Relaxed structures: BiSbSe3

In BiSbSe3, every Se atom was replaced by S or Te. Each began in the structure of BiSbSe3, and the atoms and the lattice relaxed within its symmetry.

BiSbSe3 (Pmn21), relaxed in r2SCAN+D4:
{"group": "Pmn2_1", "cell": {"a": 4.056, "b": 12.154, "c": 11.554}, "sites": [["Bi", "2a", 0, 0.73, 0.1651], ["Bi", "2a", 0, 0.9011, 0.5378], ["Sb", "2a", 0, 0.2194, 0.3241], ["Sb", "2a", 0, 0.3942, 0.961], ["Se", "2a", 0, 0.0333, 0.1996], ["Se", "2a", 0, 0.1975, 0.8713], ["Se", "2a", 0, 0.376, 0.5494], ["Se", "2a", 0, 0.5434, 0.3107], ["Se", "2a", 0, 0.6994, 0.6364], ["Se", "2a", 0, 0.8781, 0.9445]]}

BiSbS3 (Pmn21), relaxed in r2SCAN+D3(BJ):
{"group": "Pmn2_1", "cell": {"a": 3.91, "b": 11.47, "c": 11.101}, "sites": [["Bi", "2a", 0, 0.7322, 0.168], ["Bi", "2a", 0, 0.9078, 0.532], ["S", "2a", 0, 0.0356, 0.1973], ["S", "2a", 0, 0.2009, 0.8766], ["S", "2a", 0, 0.3733, 0.5558], ["S", "2a", 0, 0.546, 0.3152], ["S", "2a", 0, 0.7038, 0.6311], ["S", "2a", 0, 0.8738, 0.9385], ["Sb", "2a", 0, 0.2218, 0.3198], ["Sb", "2a", 0, 0.3995, 0.9655]]}

BiSbS3 (Pmn21), relaxed in rVV10:
{"group": "Pmn2_1", "cell": {"a": 3.991, "b": 11.525, "c": 11.218}, "sites": [["Bi", "2a", 0, 0.7351, 0.1684], ["Bi", "2a", 0, 0.9082, 0.5337], ["S", "2a", 0, 0.0335, 0.198], ["S", "2a", 0, 0.201, 0.8747], ["S", "2a", 0, 0.3726, 0.5543], ["S", "2a", 0, 0.5412, 0.3127], ["S", "2a", 0, 0.7004, 0.6332], ["S", "2a", 0, 0.8747, 0.9396], ["Sb", "2a", 0, 0.2254, 0.3218], ["Sb", "2a", 0, 0.4032, 0.9637]]}

BiSbS3 (Pmn21), relaxed in r2SCAN+D4:
{"group": "Pmn2_1", "cell": {"a": 3.914, "b": 11.545, "c": 11.134}, "sites": [["Bi", "2a", 0, 0.7311, 0.1678], ["Bi", "2a", 0, 0.9071, 0.5319], ["S", "2a", 0, 0.0361, 0.1969], ["S", "2a", 0, 0.2008, 0.8769], ["S", "2a", 0, 0.3733, 0.5559], ["S", "2a", 0, 0.5473, 0.316], ["S", "2a", 0, 0.7047, 0.6308], ["S", "2a", 0, 0.8738, 0.9385], ["Sb", "2a", 0, 0.2203, 0.3197], ["Sb", "2a", 0, 0.398, 0.9657]]}

BiSbTe3 (Pmn21), relaxed in rVV10:
{"group": "Pmn2_1", "cell": {"a": 4.381, "b": 13.185, "c": 12.39}, "sites": [["Bi", "2a", 0, 0.7339, 0.1634], ["Bi", "2a", 0, 0.8938, 0.5454], ["Sb", "2a", 0, 0.2255, 0.3303], ["Sb", "2a", 0, 0.3921, 0.9546], ["Te", "2a", 0, 0.0307, 0.2033], ["Te", "2a", 0, 0.1913, 0.8621], ["Te", "2a", 0, 0.3795, 0.5429], ["Te", "2a", 0, 0.5368, 0.3031], ["Te", "2a", 0, 0.688, 0.6449], ["Te", "2a", 0, 0.883, 0.9499]]}

BiSbTe3 (Pmn21), relaxed in r2SCAN+D4:
{"group": "Pmn2_1", "cell": {"a": 4.301, "b": 13.254, "c": 12.247}, "sites": [["Bi", "2a", 0, 0.7291, 0.1626], ["Bi", "2a", 0, 0.8925, 0.5433], ["Sb", "2a", 0, 0.2194, 0.3287], ["Sb", "2a", 0, 0.3884, 0.9569], ["Te", "2a", 0, 0.0333, 0.2013], ["Te", "2a", 0, 0.1943, 0.8639], ["Te", "2a", 0, 0.3782, 0.542], ["Te", "2a", 0, 0.5419, 0.3065], ["Te", "2a", 0, 0.694, 0.6439], ["Te", "2a", 0, 0.8815, 0.951]]}

BiSbS3 (Pmn21), held on the lattice of BiSbSe3, relaxed in r2SCAN+D3(BJ):
{"group": "Pmn2_1", "cell": {"a": 4.051, "b": 12.058, "c": 11.526}, "sites": [["Bi", "2a", 0, 0.726, 0.1691], ["Bi", "2a", 0, 0.9018, 0.532], ["S", "2a", 0, 0.041, 0.1899], ["S", "2a", 0, 0.1952, 0.881], ["S", "2a", 0, 0.3678, 0.5624], ["S", "2a", 0, 0.5628, 0.3242], ["S", "2a", 0, 0.7096, 0.625], ["S", "2a", 0, 0.8724, 0.9319], ["Sb", "2a", 0, 0.2087, 0.3178], ["Sb", "2a", 0, 0.3826, 0.9667]]}

BiSbS3 (Pmn21), held on the lattice of BiSbSe3, relaxed in rVV10:
{"group": "Pmn2_1", "cell": {"a": 4.143, "b": 12.129, "c": 11.661}, "sites": [["Bi", "2a", 0, 0.727, 0.1684], ["Bi", "2a", 0, 0.9014, 0.5335], ["S", "2a", 0, 0.0389, 0.1903], ["S", "2a", 0, 0.1955, 0.8791], ["S", "2a", 0, 0.3669, 0.5591], ["S", "2a", 0, 0.5578, 0.3224], ["S", "2a", 0, 0.7065, 0.6279], ["S", "2a", 0, 0.8728, 0.9347], ["Sb", "2a", 0, 0.2102, 0.3198], ["Sb", "2a", 0, 0.3858, 0.9649]]}

BiSbS3 (Pmn21), held on the lattice of BiSbSe3, relaxed in r2SCAN+D4:
{"group": "Pmn2_1", "cell": {"a": 4.056, "b": 12.154, "c": 11.555}, "sites": [["Bi", "2a", 0, 0.726, 0.1689], ["Bi", "2a", 0, 0.9018, 0.5319], ["S", "2a", 0, 0.0411, 0.1895], ["S", "2a", 0, 0.1942, 0.8814], ["S", "2a", 0, 0.367, 0.5628], ["S", "2a", 0, 0.5655, 0.3249], ["S", "2a", 0, 0.7113, 0.6247], ["S", "2a", 0, 0.8729, 0.9315], ["Sb", "2a", 0, 0.2069, 0.3175], ["Sb", "2a", 0, 0.3799, 0.9669]]}
